Relaxed structures: Sn2Si2CGe3

In Sn2Si2CGe3, every Sn atom was replaced by Zr or Pb. Each began in the structure of Sn2Si2CGe3, and the atoms and the lattice relaxed within its symmetry.

Pb2Si2CGe3 (Cmm2), held on the lattice of Sn2Si2CGe3, relaxed in LDA (GPAW) (doubtful: the result may have an error that comes from the set-up or the analysis):
{"group": "Cmm2", "cell": {"a": 7.782, "b": 15.487, "c": 5.511}, "sites": [["C", "2a", 0, 0, 0.6805], ["C", "2b", 0, 0.5, 0.7499], ["Ge", "4e", 0, 0.2381, 0.7752], ["Ge", "8f", 0.227, 0.1261, 0.2533], ["Pb", "4d", 0.2412, 0, 0.941], ["Pb", "4e", 0, 0.3826, 0.5153], ["Si", "4c", 0.25, 0.25, 0.0204], ["Si", "4e", 0, 0.1074, 0.5264]]}
